Relaxed structures: Al7P6Sb

Hydrostatic pressure was applied to Al7P6Sb. The atoms and the lattice relaxed at each pressure.

Al7P6Sb (Cm), relaxed in MS2 (VASP):
{"group": "Cm", "cell": {"a": 13.035, "b": 3.933, "c": 11.802, "beta": 95.71}, "sites": [["Al", "2a", 0.071, 0.5, 0.2867], ["Al", "2a", 0.1442, 0, 0.5635], ["Al", "2a", 0.2183, 0.5, 0.8353], ["Al", "2a", 0.2901, 0, 0.1623], ["Al", "2a", 0.3597, 0.5, 0.435], ["Al", "2a", 0.4335, 0, 0.7131], ["Al", "2a", 0.4829, 0.5, 0.0033], ["P", "2a", 0.0347, 0, 0.39], ["P", "2a", 0.107, 0.5, 0.6654], ["P", "2a", 0.2503, 0.5, 0.2625], ["P", "2a", 0.3242, 0, 0.5388], ["P", "2a", 0.3963, 0.5, 0.8159], ["P", "2a", 0.4605, 0, 0.113], ["Sb", "2a", 0.1772, 0, 0.9655]]}

Al7P6Sb (Cm), at 0.5 GPa, relaxed in r2SCAN (VASP):
{"group": "Cm", "cell": {"a": 13.027, "b": 3.931, "c": 11.787, "beta": 95.69}, "sites": [["Al", "2a", 0.071, 0.5, 0.287], ["Al", "2a", 0.1441, 0, 0.5638], ["Al", "2a", 0.2184, 0.5, 0.8356], ["Al", "2a", 0.2903, 0, 0.162], ["Al", "2a", 0.3595, 0.5, 0.4348], ["Al", "2a", 0.4333, 0, 0.7127], ["Al", "2a", 0.4832, 0.5, 0.0032], ["P", "2a", 0.0346, 0, 0.3902], ["P", "2a", 0.107, 0.5, 0.6657], ["P", "2a", 0.2502, 0.5, 0.2621], ["P", "2a", 0.3239, 0, 0.5385], ["P", "2a", 0.3964, 0.5, 0.8158], ["P", "2a", 0.4608, 0, 0.113], ["Sb", "2a", 0.1773, 0, 0.9656]]}

Al7P6Sb (Cm), at 0.5 GPa, relaxed in PBEsol (VASP):
{"group": "Cm", "cell": {"a": 13.013, "b": 3.929, "c": 11.774, "beta": 95.67}, "sites": [["Al", "2a", 0.071, 0.5, 0.2868], ["Al", "2a", 0.1441, 0, 0.5633], ["Al", "2a", 0.2182, 0.5, 0.8351], ["Al", "2a", 0.2903, 0, 0.1625], ["Al", "2a", 0.3597, 0.5, 0.4353], ["Al", "2a", 0.4335, 0, 0.7131], ["Al", "2a", 0.4828, 0.5, 0.0033], ["P", "2a", 0.0344, 0, 0.3897], ["P", "2a", 0.1068, 0.5, 0.665], ["P", "2a", 0.2503, 0.5, 0.2626], ["P", "2a", 0.324, 0, 0.5389], ["P", "2a", 0.3965, 0.5, 0.8158], ["P", "2a", 0.4609, 0, 0.1129], ["Sb", "2a", 0.1773, 0, 0.9658]]}

Al7P6Sb (Cm), at 1 GPa, relaxed in r2SCAN (VASP):
{"group": "Cm", "cell": {"a": 13.002, "b": 3.924, "c": 11.764, "beta": 95.68}, "sites": [["Al", "2a", 0.071, 0.5, 0.2869], ["Al", "2a", 0.1441, 0, 0.5637], ["Al", "2a", 0.2184, 0.5, 0.8355], ["Al", "2a", 0.2903, 0, 0.1621], ["Al", "2a", 0.3595, 0.5, 0.4349], ["Al", "2a", 0.4333, 0, 0.7128], ["Al", "2a", 0.4832, 0.5, 0.0032], ["P", "2a", 0.0345, 0, 0.3901], ["P", "2a", 0.107, 0.5, 0.6656], ["P", "2a", 0.2502, 0.5, 0.2622], ["P", "2a", 0.3239, 0, 0.5385], ["P", "2a", 0.3964, 0.5, 0.8158], ["P", "2a", 0.4608, 0, 0.1129], ["Sb", "2a", 0.1773, 0, 0.9656]]}

Al7P6Sb (Cm), at 1 GPa, relaxed in PBEsol (VASP):
{"group": "Cm", "cell": {"a": 12.987, "b": 3.922, "c": 11.75, "beta": 95.67}, "sites": [["Al", "2a", 0.071, 0.5, 0.2867], ["Al", "2a", 0.1441, 0, 0.5632], ["Al", "2a", 0.2182, 0.5, 0.8351], ["Al", "2a", 0.2903, 0, 0.1626], ["Al", "2a", 0.3597, 0.5, 0.4354], ["Al", "2a", 0.4336, 0, 0.7131], ["Al", "2a", 0.4827, 0.5, 0.0033], ["P", "2a", 0.0344, 0, 0.3897], ["P", "2a", 0.1068, 0.5, 0.6649], ["P", "2a", 0.2503, 0.5, 0.2626], ["P", "2a", 0.3241, 0, 0.539], ["P", "2a", 0.3966, 0.5, 0.8158], ["P", "2a", 0.4609, 0, 0.1128], ["Sb", "2a", 0.1773, 0, 0.9659]]}

Al7P6Sb (Cm), at 2 GPa, relaxed in r2SCAN (VASP):
{"group": "Cm", "cell": {"a": 12.954, "b": 3.909, "c": 11.721, "beta": 95.68}, "sites": [["Al", "2a", 0.071, 0.5, 0.2869], ["Al", "2a", 0.1441, 0, 0.5636], ["Al", "2a", 0.2184, 0.5, 0.8354], ["Al", "2a", 0.2902, 0, 0.1622], ["Al", "2a", 0.3596, 0.5, 0.435], ["Al", "2a", 0.4334, 0, 0.7129], ["Al", "2a", 0.483, 0.5, 0.0033], ["P", "2a", 0.0345, 0, 0.39], ["P", "2a", 0.107, 0.5, 0.6654], ["P", "2a", 0.2502, 0.5, 0.2623], ["P", "2a", 0.324, 0, 0.5387], ["P", "2a", 0.3965, 0.5, 0.8158], ["P", "2a", 0.4608, 0, 0.1129], ["Sb", "2a", 0.1773, 0, 0.9657]]}

Al7P6Sb (Cm), at 2 GPa, relaxed in PBEsol (VASP):
{"group": "Cm", "cell": {"a": 12.936, "b": 3.907, "c": 11.704, "beta": 95.66}, "sites": [["Al", "2a", 0.071, 0.5, 0.2866], ["Al", "2a", 0.1442, 0, 0.563], ["Al", "2a", 0.2182, 0.5, 0.8349], ["Al", "2a", 0.2903, 0, 0.1627], ["Al", "2a", 0.3598, 0.5, 0.4356], ["Al", "2a", 0.4337, 0, 0.7133], ["Al", "2a", 0.4825, 0.5, 0.0033], ["P", "2a", 0.0343, 0, 0.3895], ["P", "2a", 0.1068, 0.5, 0.6647], ["P", "2a", 0.2503, 0.5, 0.2628], ["P", "2a", 0.3241, 0, 0.5392], ["P", "2a", 0.3967, 0.5, 0.8158], ["P", "2a", 0.461, 0, 0.1128], ["Sb", "2a", 0.1772, 0, 0.966]]}

Al7P6Sb (Cm), at 2 GPa, relaxed in MS2 (VASP):
{"group": "Cm", "cell": {"a": 12.938, "b": 3.904, "c": 11.715, "beta": 95.7}, "sites": [["Al", "2a", 0.071, 0.5, 0.2865], ["Al", "2a", 0.1443, 0, 0.5632], ["Al", "2a", 0.2183, 0.5, 0.835], ["Al", "2a", 0.2901, 0, 0.1626], ["Al", "2a", 0.3598, 0.5, 0.4353], ["Al", "2a", 0.4338, 0, 0.7132], ["Al", "2a", 0.4826, 0.5, 0.0033], ["P", "2a", 0.0345, 0, 0.3897], ["P", "2a", 0.107, 0.5, 0.665], ["P", "2a", 0.2502, 0.5, 0.2627], ["P", "2a", 0.3243, 0, 0.539], ["P", "2a", 0.3965, 0.5, 0.8158], ["P", "2a", 0.4606, 0, 0.1129], ["Sb", "2a", 0.1772, 0, 0.9657]]}
